Relaxed structures from a DFT study of interstitial As in Si3N4 (P63/m)

They can include metastable forms and reference structures, such as a clean host or a free molecule. Learned potentials proposed many of the starting structures, and made any amorphous part.

A periodic cell (AsN48Si36, charge +2, net moment 1 μB), relaxed in HSE06:
85
Lattice="3.8028 -6.5866 5.8122 -7.6055 0 5.8122 -3.8028 -6.5866 -5.8122" pbc="T T T"
N -2.767 -8.779 -2.183
N -6.216 -6.391 -2.183
N -2.424 -4.596 -2.184
N -1.015 -10.997 -0.728
Si -3.584 -9.265 -0.729
N -5.17 -8.568 -0.726
N -9.015 -6.798 -0.727
N -1.407 -6.782 -0.726
Si -6.229 -5.441 -0.729
Si -1.595 -5.061 -0.73
N -4.833 -4.416 -0.726
N -1.379 -1.971 -0.728
Si -0.208 -10.498 0.735
N -7.61 -8.79 0.734
N -2.772 -8.761 0.719
N 0.007 -8.784 0.734
Si -6.01 -8.117 0.723
Si -8.987 -7.747 0.735
Si -1.376 -7.736 0.722
N -6.199 -6.395 0.719
N -2.436 -4.609 0.719
Si -4.022 -3.913 0.722
N -3.807 -2.191 0.734
Si -2.214 -1.521 0.735
Si -5.34 -11.59 2.15
Si 1.297 -5.419 2.149
Si -7.366 -2.757 2.149
Si -2.401 -12.028 2.18
N -3.769 -10.967 2.173
N -1.007 -11.015 2.177
Si -3.579 -9.245 2.168
N -5.181 -8.581 2.177
N -9.034 -6.797 2.177
N -1.389 -6.786 2.176
Si -6.214 -5.455 2.168
Si -9.214 -5.083 2.179
Si -1.615 -5.067 2.168
N -7.611 -4.43 2.173
N -4.839 -4.398 2.176
N -0.029 -4.37 2.173
Si 0.206 -2.655 2.18
N -1.368 -1.955 2.178
N -6.269 -11.24 3.604
Si -0.224 -10.519 3.636
N -0.034 -8.797 3.631
N -7.601 -8.748 3.632
N -2.796 -8.749 3.628
Si -5.997 -8.095 3.625
Si -8.997 -7.723 3.636
Si -1.402 -7.736 3.625
N -6.177 -6.38 3.627
N 1.462 -6.399 3.602
N -2.435 -4.635 3.627
Si -4.01 -3.934 3.625
N -3.775 -2.219 3.632
N -6.599 -2.126 3.603
Si -2.188 -1.524 3.637
Si -7.844 -10.421 3.656
Si 1.537 -8.173 3.656
Si -5.102 -1.172 3.656
Si -5.387 -11.657 5.095
N -3.81 -10.98 5.071
Si -3.594 -9.266 5.07
N -5.181 -8.566 5.084
N -1.402 -6.793 5.084
Si -6.225 -5.43 5.07
Si 1.38 -5.427 5.095
Si -1.589 -5.07 5.07
N -7.602 -4.387 5.071
N -4.825 -4.407 5.084
N 0.004 -4.4 5.07
Si -7.4 -2.682 5.094
N -6.227 -11.197 6.533
N -2.787 -8.767 6.533
Si -6.021 -8.107 6.522
Si -1.38 -7.75 6.522
N -6.197 -6.379 6.532
N 1.403 -6.384 6.532
N -2.424 -4.619 6.533
Si -4.008 -3.909 6.522
N -6.583 -2.184 6.533
N -5.138 -8.522 8.014
N -1.462 -6.778 8.014
N -4.808 -4.467 8.014
As -3.806 -6.588 8.706

A periodic cell (AsN48Si36, charge +1), relaxed in HSE06:
85
Lattice="3.8028 -6.5866 5.8122 -7.6055 0 5.8122 -3.8028 -6.5866 -5.8122" pbc="T T T"
N -2.777 -8.766 -2.186
N -6.201 -6.389 -2.187
N -2.429 -4.611 -2.186
N -1.03 -10.972 -0.725
Si -3.582 -9.264 -0.731
N -5.168 -8.564 -0.728
N -8.984 -6.796 -0.725
N -1.412 -6.783 -0.728
Si -6.229 -5.443 -0.731
Si -1.597 -5.06 -0.73
N -4.829 -4.421 -0.727
N -1.394 -1.997 -0.725
Si -0.211 -10.495 0.73
N -7.607 -8.79 0.736
N -2.776 -8.756 0.72
N 0.003 -8.782 0.735
Si -6.009 -8.118 0.724
Si -8.982 -7.744 0.731
Si -1.376 -7.733 0.723
N -6.194 -6.395 0.72
N -2.438 -4.613 0.721
Si -4.024 -3.913 0.724
N -3.808 -2.193 0.736
Si -2.216 -1.525 0.73
Si 1.311 -5.418 2.149
Si -7.377 -2.745 2.149
Si -2.402 -12.029 2.172
Si -5.342 -11.599 2.152
N -3.764 -10.965 2.165
N -1.008 -11.012 2.175
Si -3.58 -9.245 2.17
N -5.175 -8.566 2.179
N -9.03 -6.796 2.176
N -1.405 -6.788 2.18
Si -6.215 -5.453 2.17
Si -9.212 -5.079 2.172
Si -1.613 -5.066 2.171
N -7.61 -4.43 2.166
N -4.828 -4.412 2.179
N -0.028 -4.37 2.166
Si 0.209 -2.657 2.173
N -1.37 -1.96 2.175
N -6.223 -11.172 3.599
Si -0.222 -10.519 3.635
N -2.793 -8.753 3.63
N -0.036 -8.799 3.64
N -7.601 -8.749 3.639
Si -5.999 -8.1 3.633
Si -8.995 -7.725 3.634
Si -1.399 -7.735 3.634
N -6.182 -6.382 3.628
N 1.395 -6.398 3.594
N -2.433 -4.63 3.63
Si -4.013 -3.932 3.634
N -6.572 -2.183 3.596
N -3.777 -2.219 3.639
Si -2.192 -1.525 3.634
Si -7.831 -10.436 3.657
Si 1.541 -8.163 3.654
Si -5.119 -1.172 3.656
Si -5.389 -11.658 5.082
N -3.805 -10.982 5.07
Si -3.591 -9.268 5.075
N -5.174 -8.558 5.093
N -1.413 -6.791 5.093
Si -6.23 -5.434 5.074
Si 1.385 -5.429 5.081
Si -1.587 -5.065 5.075
N -7.605 -4.388 5.069
N -4.823 -4.418 5.093
N 0.006 -4.397 5.069
Si -7.402 -2.678 5.082
N -6.233 -11.204 6.525
N -2.771 -8.794 6.53
Si -6.019 -8.105 6.535
Si -1.385 -7.748 6.537
N -6.232 -6.381 6.529
N 1.412 -6.386 6.524
N -2.407 -4.591 6.531
Si -4.006 -3.914 6.535
N -6.586 -2.175 6.524
N -5.18 -8.587 8.02
N -1.398 -6.778 8.022
N -4.833 -4.414 8.022
As -3.808 -6.587 8.697

A periodic cell (AsN48Si36, net moment 1 μB), relaxed in HSE06:
85
Lattice="3.8028 -6.5866 5.8122 -7.6055 0 5.8122 -3.8028 -6.5866 -5.8122" pbc="T T T"
N -2.805 -8.691 -2.175
N -6.339 -6.389 -2.18
N -2.397 -4.504 -2.184
As -3.782 -6.795 -2.085
N -4.862 -4.37 -0.751
N -1.028 -10.988 -0.725
Si -3.622 -9.257 -0.692
N -5.285 -8.728 -0.705
N -9.025 -6.788 -0.721
N -1.257 -6.768 -0.722
Si -6.252 -5.432 -0.728
Si -1.585 -5.044 -0.732
N -1.384 -1.958 -0.732
Si -0.222 -10.492 0.732
N -7.632 -8.786 0.74
N 0.005 -8.782 0.73
N -2.787 -8.733 0.725
Si -6.04 -8.128 0.731
Si -8.988 -7.728 0.733
Si -1.362 -7.727 0.723
N -6.189 -6.393 0.713
N -2.447 -4.631 0.71
Si -4.03 -3.913 0.712
N -3.831 -2.196 0.703
Si -2.24 -1.536 0.716
Si -2.445 -12.014 2.179
Si -5.401 -11.652 2.179
N -3.814 -10.962 2.168
N -1.061 -10.945 2.185
Si -3.592 -9.247 2.18
N -5.18 -8.551 2.18
N -8.896 -6.769 2.176
N -1.412 -6.776 2.172
Si -6.229 -5.438 2.169
Si 1.375 -5.425 2.183
Si -1.607 -5.051 2.174
Si -9.19 -5.044 2.18
N -7.598 -4.38 2.175
N -4.828 -4.417 2.168
N -0.004 -4.382 2.184
Si -7.396 -2.664 2.179
Si 0.173 -2.669 2.151
N -1.474 -2.117 2.151
N -6.237 -11.217 3.636
Si -7.811 -10.512 3.635
Si -0.231 -10.432 3.625
N -7.578 -8.803 3.634
N -2.793 -8.742 3.634
N -0.008 -8.738 3.624
Si -5.996 -8.1 3.636
Si 1.593 -8.093 3.627
Si -8.882 -7.711 3.633
Si -1.396 -7.711 3.63
N -6.19 -6.377 3.631
N 1.417 -6.37 3.634
N -2.448 -4.632 3.63
Si -4.029 -3.917 3.627
N -6.601 -2.153 3.631
N -3.835 -2.204 3.626
Si -2.235 -1.556 3.628
Si -5.19 -1.145 3.632
Si -5.404 -11.654 5.092
N -3.818 -10.968 5.098
Si -3.593 -9.256 5.089
N -5.174 -8.548 5.089
N -1.42 -6.773 5.085
Si -6.236 -5.427 5.088
Si 1.379 -5.434 5.092
Si -1.603 -5.046 5.088
N -7.602 -4.367 5.095
N -4.832 -4.411 5.085
N 0.004 -4.387 5.088
Si -7.402 -2.651 5.082
N -6.246 -11.211 6.546
N -2.795 -8.747 6.539
Si -6.013 -8.097 6.538
Si -1.395 -7.73 6.531
N -6.188 -6.372 6.545
N 1.412 -6.387 6.546
N -2.448 -4.627 6.547
Si -4.026 -3.913 6.538
N -6.609 -2.14 6.544
N -5.178 -8.546 7.988
N -1.416 -6.788 7.987
N -4.836 -4.396 7.999

A periodic cell (AsN48Si36, charge -1), relaxed in HSE06:
85
Lattice="3.8028 -6.5866 5.8122 -7.6055 0 5.8122 -3.8028 -6.5866 -5.8122" pbc="T T T"
N -2.767 -8.746 -2.181
N -6.144 -6.383 -2.179
N -2.433 -4.671 -2.167
N -0.988 -10.996 -0.73
Si -3.546 -9.256 -0.722
N -5.135 -8.554 -0.733
N -8.978 -6.788 -0.734
N -1.378 -6.801 -0.731
Si -6.192 -5.447 -0.721
Si -1.573 -5.082 -0.726
N -4.8 -4.415 -0.715
N -1.357 -1.969 -0.71
Si -0.164 -10.474 0.722
N -7.585 -8.764 0.712
N -2.731 -8.752 0.726
N 0.08 -8.773 0.729
Si -5.982 -8.123 0.717
Si -8.965 -7.726 0.723
Si -1.29 -7.747 0.729
N -6.151 -6.396 0.728
N -2.402 -4.637 0.734
Si -3.981 -3.93 0.733
N -3.763 -2.218 0.739
Si -2.179 -1.518 0.735
Si -2.391 -12.014 2.179
Si -5.359 -11.646 2.168
N -3.765 -10.965 2.189
N -0.993 -10.99 2.172
Si -3.557 -9.246 2.17
N -5.148 -8.555 2.164
N -8.987 -6.786 2.177
N -1.387 -6.798 2.191
Si -6.186 -5.465 2.19
Si 1.378 -5.436 2.173
Si -9.176 -5.055 2.181
Si -1.57 -5.078 2.192
N -7.558 -4.422 2.184
N -4.794 -4.421 2.187
N 0.008 -4.377 2.206
Si -7.409 -2.698 2.226
Si 0.237 -2.671 2.184
N -1.348 -1.969 2.183
N -6.235 -11.261 3.603
Si -7.803 -10.513 3.617
Si -0.193 -10.513 3.634
N -7.613 -8.797 3.587
N -2.767 -8.745 3.634
Si -6.015 -8.162 3.62
Si 1.591 -8.154 3.642
Si -8.967 -7.738 3.623
Si -1.352 -7.738 3.646
N -6.161 -6.415 3.647
N 1.458 -6.406 3.617
N -2.409 -4.631 3.647
Si -3.992 -3.919 3.645
N -6.557 -2.156 3.633
N -3.765 -2.205 3.637
Si -2.175 -1.521 3.634
Si -5.135 -1.149 3.629
N -0.005 -8.8 3.669
Si -3.617 -9.277 5.042
N -5.299 -8.867 4.996
Si -5.377 -11.64 5.073
N -3.764 -11.002 5.083
N -1.25 -6.775 5.084
Si -6.233 -5.434 5.085
Si 1.421 -5.446 5.074
Si -1.546 -5.051 5.095
N -7.601 -4.37 5.057
N -4.836 -4.371 5.093
N 0.051 -4.386 5.08
Si -7.374 -2.661 5.086
N -6.221 -11.256 6.535
N -2.774 -8.754 6.539
Si -5.838 -8.092 6.537
Si -1.296 -7.722 6.54
As -3.859 -6.91 6.509
N -6.393 -6.352 6.534
N 1.452 -6.381 6.539
N -2.33 -4.473 6.534
Si -3.988 -3.887 6.536
N -6.569 -2.161 6.54
N -1.242 -6.783 7.995
N -4.839 -4.372 7.973
N -5.281 -8.849 8.083

A periodic cell (AsN48Si36, charge -2, net moment 1 μB), relaxed in HSE06:
85
Lattice="3.8028 -6.5866 5.8122 -7.6055 0 5.8122 -3.8028 -6.5866 -5.8122" pbc="T T T"
N -2.798 -8.75 -2.178
N -6.181 -6.392 -2.169
N -2.438 -4.64 -2.174
N -9.009 -6.757 -0.75
N -1.054 -11.005 -0.715
Si -3.585 -9.264 -0.724
N -5.154 -8.532 -0.731
N -1.427 -6.812 -0.731
Si -6.203 -5.445 -0.717
Si -1.592 -5.089 -0.727
N -4.794 -4.446 -0.723
N -1.373 -1.982 -0.744
Si -0.233 -10.528 0.722
N -2.791 -8.778 0.737
N -0.017 -8.811 0.726
N -7.607 -8.727 0.675
Si -6.002 -8.105 0.722
Si -1.389 -7.761 0.728
Si -8.998 -7.709 0.708
N -6.181 -6.382 0.732
N -2.413 -4.639 0.729
Si -3.995 -3.937 0.724
N -3.776 -2.228 0.703
Si -2.191 -1.533 0.723
Si -2.49 -12.034 2.179
N -3.857 -11.003 2.17
N -1.044 -11.03 2.181
Si -3.616 -9.303 2.185
N -5.164 -8.522 2.174
N -9.015 -6.793 2.181
N -1.444 -6.815 2.178
Si -6.221 -5.449 2.189
Si -9.195 -5.064 2.187
Si -1.557 -5.086 2.178
N -7.598 -4.4 2.192
N -4.806 -4.437 2.175
N 0.027 -4.425 2.168
Si -7.398 -2.671 2.186
Si 0.248 -2.718 2.171
N -1.353 -1.993 2.173
Si -7.781 -10.619 3.618
Si -0.224 -10.528 3.623
N -7.613 -8.817 3.649
N -2.789 -8.779 3.635
N -0.033 -8.815 3.642
Si -6.022 -8.166 3.645
Si 1.552 -8.121 3.635
Si -8.972 -7.774 3.627
Si -1.389 -7.742 3.643
N -6.206 -6.409 3.631
N -2.415 -4.634 3.617
Si -4.003 -3.936 3.628
N -6.521 -2.248 3.633
N -3.773 -2.225 3.643
Si -2.188 -1.529 3.626
Si -5.14 -1.158 3.624
N -6.027 -10.861 3.721
N 1.15 -6.422 3.674
Si -5.352 -11.594 5.096
N -3.748 -10.972 5.143
Si -3.574 -9.253 5.103
N -5.142 -8.515 5.117
N -1.453 -6.792 5.108
Si -6.242 -5.457 5.083
Si 1.349 -5.452 5.085
Si -1.592 -5.048 5.091
N -7.613 -4.396 5.075
N -4.827 -4.434 5.071
N -0.002 -4.385 5.087
Si -7.387 -2.681 5.072
Si -6.034 -8.127 6.543
N -6.317 -6.413 6.51
N 1.419 -6.401 6.538
N -2.391 -4.457 6.484
Si -4.025 -3.853 6.504
N -6.604 -2.139 6.515
N -6.235 -11.22 6.55
N -2.743 -8.789 6.558
Si -1.34 -7.751 6.553
N -4.979 -4.112 7.926
N -5.265 -8.704 7.999
N -1.141 -6.817 7.988
Si -6.134 -5.489 7.996
Si -1.755 -5.118 8.018
As -3.832 -6.295 8.398

A periodic cell (AsN48Si36, charge -3), relaxed in HSE06:
85
Lattice="3.8028 -6.5866 5.8122 -7.6055 0 5.8122 -3.8028 -6.5866 -5.8122" pbc="T T T"
N -2.813 -8.79 -2.155
Si -1.444 -7.727 -2.158
N -6.153 -6.395 -2.162
N -2.454 -4.558 -2.165
N -5.278 -8.78 -0.774
N -9.168 -6.778 -0.783
N -4.961 -4.131 -0.804
N -1.029 -11.011 -0.731
Si -3.643 -9.314 -0.734
N -1.438 -6.759 -0.71
Si -1.602 -5.006 -0.718
N -1.365 -1.949 -0.734
Si -6.157 -5.525 -0.6
Si -0.221 -10.495 0.718
N -7.612 -8.908 0.738
N -2.788 -8.847 0.721
N -0.029 -8.772 0.711
Si -6.032 -8.104 0.724
Si -1.429 -7.735 0.72
Si -8.729 -7.589 0.731
N -7.069 -6.617 0.728
As -4.401 -6.431 0.721
N -2.354 -4.399 0.719
Si -4.089 -3.924 0.721
N -3.818 -2.168 0.713
Si -2.224 -1.543 0.725
Si -6.17 -5.543 2.043
Si 0.235 -2.642 2.145
Si -2.405 -12.039 2.213
Si -5.41 -11.655 2.177
N -3.802 -11.018 2.183
N -1.023 -10.984 2.167
Si -3.641 -9.298 2.181
N -5.288 -8.781 2.224
N -1.418 -6.757 2.155
Si 1.351 -5.441 2.171
Si -9.21 -5.059 2.199
Si -1.615 -5.012 2.156
N -7.606 -4.428 2.176
N -0.004 -4.377 2.187
N -4.972 -4.144 2.24
Si -7.377 -2.731 2.175
N -1.372 -1.964 2.175
N -9.181 -6.78 2.25
N -6.255 -11.199 3.627
Si -7.839 -10.502 3.623
Si -0.245 -10.425 3.623
N -2.826 -8.722 3.6
N 0.003 -8.719 3.564
Si -6.05 -8.151 3.628
Si 1.608 -8.103 3.62
Si -1.406 -7.722 3.603
N -6.2 -6.422 3.609
N 1.408 -6.382 3.63
N -2.486 -4.626 3.607
Si -4.067 -3.849 3.634
N -6.621 -2.168 3.627
Si -2.219 -1.535 3.638
Si -5.234 -1.14 3.624
N -7.668 -8.781 3.651
N -3.826 -2.142 3.663
Si -6.242 -5.454 5.036
Si -5.393 -11.649 5.077
N -3.792 -11.003 5.075
Si -3.584 -9.301 5.071
N -5.198 -8.594 5.086
N -1.438 -6.795 5.06
Si 1.377 -5.454 5.096
Si -1.632 -5.069 5.062
N -4.835 -4.452 5.075
N -7.598 -4.38 5.075
N -0.017 -4.444 5.084
Si -7.36 -2.644 5.119
N -6.237 -11.18 6.539
N -2.825 -8.731 6.526
Si -6.023 -8.121 6.532
Si -1.402 -7.744 6.523
N -6.212 -6.39 6.524
N -2.46 -4.695 6.529
Si -4.042 -3.977 6.534
N -6.529 -2.144 6.543
N 1.426 -6.389 6.551
N -5.174 -8.57 7.981
N -1.44 -6.793 7.975
N -4.834 -4.467 7.999

A periodic cell (AsN48Si36, charge +3), relaxed in DD-RSH-CAM:
85
Lattice="3.8028 -6.5866 5.8122 -7.6055 0 5.8122 -3.8028 -6.5866 -5.8122" pbc="T T T"
N -2.763 -8.793 -2.181
N -6.228 -6.387 -2.182
N -2.414 -4.586 -2.182
N -1 -10.999 -0.721
Si -3.589 -9.264 -0.728
N -5.175 -8.569 -0.727
N -9.025 -6.809 -0.721
N -1.404 -6.787 -0.728
Si -6.226 -5.437 -0.729
Si -1.594 -5.066 -0.728
N -4.831 -4.41 -0.727
N -1.383 -1.958 -0.721
Si -0.197 -10.496 0.745
N -7.611 -8.796 0.738
N -2.774 -8.768 0.72
N 0.012 -8.782 0.737
Si -6.012 -8.112 0.721
Si -8.99 -7.757 0.745
Si -1.38 -7.74 0.72
N -6.203 -6.391 0.719
N -2.431 -4.608 0.72
Si -4.018 -3.913 0.721
N -3.81 -2.187 0.736
Si -2.221 -1.512 0.745
Si -5.339 -11.595 2.142
Si 1.296 -5.416 2.14
Si -7.365 -2.757 2.142
Si -2.396 -12.021 2.187
N -3.777 -10.971 2.18
N -1.005 -11.008 2.181
Si -3.586 -9.246 2.166
N -5.191 -8.59 2.174
N -9.031 -6.801 2.182
N -1.376 -6.791 2.175
Si -6.211 -5.449 2.166
Si -9.21 -5.09 2.186
Si -1.613 -5.073 2.166
N -7.61 -4.42 2.18
N -4.842 -4.385 2.175
N -0.023 -4.374 2.181
Si 0.198 -2.653 2.187
N -1.374 -1.956 2.182
N -6.303 -11.315 3.614
Si -0.218 -10.52 3.638
N -7.6 -8.755 3.624
N -2.798 -8.756 3.623
N -0.027 -8.794 3.624
Si -6 -8.086 3.618
Si -9 -7.728 3.638
Si -1.408 -7.743 3.619
N -6.18 -6.375 3.622
N 1.551 -6.39 3.612
N -2.429 -4.635 3.623
Si -4.001 -3.935 3.619
N -3.782 -2.215 3.625
N -6.647 -2.062 3.614
Si -2.192 -1.519 3.638
Si -7.841 -10.419 3.665
Si 1.535 -8.175 3.664
Si -5.104 -1.173 3.662
Si -5.38 -11.673 5.115
N -3.815 -10.981 5.068
Si -3.604 -9.267 5.06
N -5.189 -8.568 5.075
N -1.395 -6.8 5.075
Si -6.221 -5.421 5.06
Si 1.39 -5.412 5.116
Si -1.582 -5.078 5.06
N -7.601 -4.383 5.069
N -4.824 -4.398 5.076
N 0.008 -4.404 5.067
Si -7.416 -2.682 5.114
N -6.218 -11.194 6.542
N -2.8 -8.764 6.526
Si -6.028 -8.091 6.501
Si -1.389 -7.763 6.503
N -6.187 -6.368 6.526
N 1.397 -6.377 6.541
N -2.419 -4.633 6.526
Si -3.99 -3.911 6.501
N -6.585 -2.194 6.542
N -5.103 -8.442 8.004
N -1.54 -6.788 8.003
N -4.758 -4.537 8.005
As -3.821 -6.583 8.717

A periodic cell (AsN48Si36, charge +2, net moment 1 μB), relaxed in DD-RSH-CAM:
85
Lattice="3.8028 -6.5866 5.8122 -7.6055 0 5.8122 -3.8028 -6.5866 -5.8122" pbc="T T T"
N -2.773 -8.78 -2.183
N -6.214 -6.385 -2.183
N -2.42 -4.6 -2.184
N -1.009 -10.995 -0.728
Si -3.59 -9.264 -0.73
N -5.174 -8.565 -0.726
N -9.016 -6.804 -0.728
N -1.408 -6.788 -0.727
Si -6.225 -5.436 -0.729
Si -1.593 -5.066 -0.73
N -4.828 -4.414 -0.726
N -1.383 -1.967 -0.728
Si -0.202 -10.499 0.736
N -7.61 -8.79 0.734
N -2.778 -8.763 0.719
N 0.007 -8.784 0.734
Si -6.013 -8.111 0.723
Si -8.991 -7.752 0.735
Si -1.38 -7.741 0.722
N -6.198 -6.39 0.719
N -2.432 -4.613 0.719
Si -4.016 -3.913 0.722
N -3.807 -2.19 0.734
Si -2.217 -1.515 0.735
Si -5.337 -11.596 2.15
Si 1.301 -5.413 2.149
Si -7.373 -2.757 2.149
Si -2.398 -12.022 2.18
N -3.77 -10.966 2.173
N -1.002 -11.012 2.178
Si -3.585 -9.244 2.168
N -5.185 -8.577 2.177
N -9.035 -6.802 2.177
N -1.391 -6.792 2.176
Si -6.21 -5.45 2.169
Si -9.21 -5.088 2.179
Si -1.613 -5.072 2.169
N -7.61 -4.429 2.173
N -4.833 -4.397 2.176
N -0.028 -4.372 2.173
Si 0.2 -2.656 2.18
N -1.372 -1.952 2.178
N -6.266 -11.248 3.603
Si -0.218 -10.52 3.637
N -2.8 -8.752 3.627
N -0.032 -8.797 3.631
N -7.602 -8.749 3.632
Si -6.001 -8.09 3.626
Si -9.001 -7.727 3.636
Si -1.404 -7.742 3.625
N -6.177 -6.376 3.627
N 1.468 -6.393 3.602
N -2.43 -4.638 3.628
Si -4.003 -3.934 3.626
N -3.775 -2.218 3.632
N -6.608 -2.125 3.602
Si -2.19 -1.518 3.636
Si -7.837 -10.421 3.657
Si 1.534 -8.167 3.656
Si -5.106 -1.178 3.656
Si -5.384 -11.663 5.095
N -3.81 -10.98 5.072
Si -3.601 -9.265 5.07
N -5.185 -8.562 5.084
N -1.404 -6.799 5.084
Si -6.221 -5.425 5.07
Si 1.384 -5.421 5.095
Si -1.586 -5.075 5.07
N -7.602 -4.387 5.071
N -4.82 -4.405 5.084
N 0.004 -4.4 5.071
Si -7.407 -2.682 5.094
N -6.223 -11.201 6.533
N -2.793 -8.769 6.533
Si -6.024 -8.101 6.521
Si -1.384 -7.756 6.522
N -6.196 -6.373 6.533
N 1.404 -6.378 6.533
N -2.419 -4.623 6.533
Si -4.001 -3.909 6.522
N -6.589 -2.186 6.533
N -5.14 -8.514 8.014
N -1.468 -6.784 8.015
N -4.8 -4.469 8.015
As -3.806 -6.588 8.706

A periodic cell (AsN48Si36, charge +1), relaxed in DD-RSH-CAM:
85
Lattice="3.8028 -6.5866 5.8122 -7.6055 0 5.8122 -3.8028 -6.5866 -5.8122" pbc="T T T"
N -2.783 -8.768 -2.186
N -6.199 -6.383 -2.187
N -2.425 -4.615 -2.187
N -1.024 -10.97 -0.725
Si -3.588 -9.263 -0.731
N -5.173 -8.561 -0.728
N -8.985 -6.802 -0.725
N -1.412 -6.788 -0.728
Si -6.225 -5.438 -0.731
Si -1.595 -5.066 -0.731
N -4.824 -4.419 -0.727
N -1.399 -1.994 -0.726
Si -0.205 -10.496 0.73
N -7.607 -8.79 0.735
N -2.781 -8.758 0.72
N 0.003 -8.781 0.734
Si -6.011 -8.112 0.724
Si -8.986 -7.75 0.73
Si -1.38 -7.738 0.723
N -6.193 -6.39 0.72
N -2.434 -4.617 0.721
Si -4.018 -3.914 0.724
N -3.809 -2.193 0.736
Si -2.219 -1.52 0.73
Si 1.313 -5.412 2.149
Si -7.383 -2.746 2.15
Si -2.399 -12.024 2.172
Si -5.338 -11.604 2.152
N -3.764 -10.965 2.165
N -1.004 -11.009 2.175
Si -3.586 -9.244 2.171
N -5.179 -8.562 2.179
N -9.03 -6.801 2.176
N -1.406 -6.794 2.18
Si -6.211 -5.448 2.171
Si -9.209 -5.084 2.171
Si -1.611 -5.072 2.171
N -7.609 -4.431 2.167
N -4.823 -4.41 2.18
N -0.029 -4.37 2.167
Si 0.203 -2.658 2.172
N -1.375 -1.957 2.175
N -6.221 -11.179 3.598
Si -0.216 -10.52 3.634
N -2.798 -8.755 3.63
N -0.036 -8.799 3.64
N -7.602 -8.749 3.639
Si -6.002 -8.094 3.633
Si -8.999 -7.73 3.634
Si -1.402 -7.74 3.633
N -6.182 -6.377 3.629
N 1.4 -6.392 3.594
N -2.428 -4.632 3.63
Si -4.006 -3.932 3.634
N -6.58 -2.182 3.595
N -3.776 -2.218 3.638
Si -2.194 -1.519 3.634
Si -7.825 -10.435 3.657
Si 1.537 -8.158 3.654
Si -5.122 -1.178 3.655
Si -5.386 -11.664 5.083
N -3.805 -10.982 5.071
Si -3.598 -9.268 5.075
N -5.179 -8.555 5.093
N -1.413 -6.797 5.093
Si -6.226 -5.428 5.074
Si 1.389 -5.423 5.081
Si -1.585 -5.071 5.075
N -7.605 -4.388 5.07
N -4.817 -4.415 5.093
N 0.006 -4.397 5.069
Si -7.409 -2.678 5.082
N -6.229 -11.208 6.524
N -2.777 -8.797 6.531
Si -6.022 -8.099 6.534
Si -1.389 -7.753 6.536
N -6.231 -6.374 6.53
N 1.413 -6.38 6.524
N -2.402 -4.595 6.532
Si -3.999 -3.914 6.535
N -6.592 -2.177 6.524
N -5.183 -8.579 8.02
N -1.403 -6.784 8.022
N -4.826 -4.415 8.023
As -3.808 -6.587 8.697

A periodic cell (AsN48Si36, net moment 1 μB), relaxed in DD-RSH-CAM:
85
Lattice="3.8028 -6.5866 5.8122 -7.6055 0 5.8122 -3.8028 -6.5866 -5.8122" pbc="T T T"
N -2.813 -8.688 -2.175
N -6.333 -6.384 -2.18
N -2.394 -4.51 -2.184
As -3.781 -6.802 -2.087
N -4.855 -4.37 -0.75
N -1.023 -10.986 -0.725
Si -3.628 -9.258 -0.691
N -5.286 -8.72 -0.705
N -9.026 -6.793 -0.722
N -1.261 -6.773 -0.722
Si -6.25 -5.427 -0.728
Si -1.582 -5.048 -0.731
N -1.389 -1.955 -0.732
Si -0.216 -10.493 0.732
N -7.631 -8.786 0.74
N 0.005 -8.782 0.73
N -2.791 -8.737 0.725
Si -6.042 -8.122 0.732
Si -8.991 -7.733 0.732
Si -1.366 -7.733 0.724
N -6.191 -6.387 0.714
N -2.441 -4.632 0.71
Si -4.023 -3.913 0.713
N -3.83 -2.195 0.703
Si -2.242 -1.531 0.716
Si 0.168 -2.668 2.15
Si -2.442 -12.009 2.178
Si -5.399 -11.657 2.179
N -3.814 -10.962 2.169
N -1.055 -10.945 2.186
Si -3.598 -9.248 2.18
N -5.184 -8.547 2.18
N -8.898 -6.775 2.176
N -1.413 -6.781 2.172
Si -6.226 -5.432 2.17
Si 1.378 -5.42 2.182
Si -1.604 -5.057 2.175
Si -9.187 -5.049 2.179
N -7.599 -4.38 2.175
N -4.823 -4.415 2.168
N -0.004 -4.382 2.184
Si -7.403 -2.664 2.178
N -1.476 -2.109 2.151
N -6.233 -11.22 3.635
Si -7.805 -10.512 3.635
Si -0.225 -10.432 3.625
N -7.576 -8.802 3.634
N -2.798 -8.745 3.634
N -0.008 -8.738 3.624
Si -5.997 -8.094 3.636
Si 1.59 -8.088 3.627
Si -8.883 -7.716 3.633
Si -1.399 -7.717 3.63
N -6.19 -6.371 3.631
N 1.417 -6.364 3.633
N -2.443 -4.634 3.63
Si -4.022 -3.917 3.628
N -6.606 -2.156 3.63
N -3.837 -2.204 3.627
Si -2.241 -1.553 3.629
Si -5.195 -1.15 3.632
Si -5.401 -11.659 5.091
N -3.818 -10.968 5.097
Si -3.599 -9.256 5.089
N -5.178 -8.544 5.089
N -1.421 -6.779 5.085
Si -6.232 -5.422 5.088
Si 1.382 -5.429 5.091
Si -1.6 -5.053 5.087
N -7.602 -4.368 5.094
N -4.826 -4.409 5.086
N 0.004 -4.387 5.088
Si -7.408 -2.651 5.08
N -6.241 -11.213 6.545
N -2.8 -8.75 6.539
Si -6.016 -8.091 6.538
Si -1.398 -7.735 6.532
N -6.188 -6.367 6.545
N 1.411 -6.381 6.545
N -2.443 -4.629 6.547
Si -4.019 -3.913 6.538
N -6.612 -2.144 6.543
N -5.183 -8.542 7.988
N -1.418 -6.793 7.987
N -4.83 -4.394 7.999
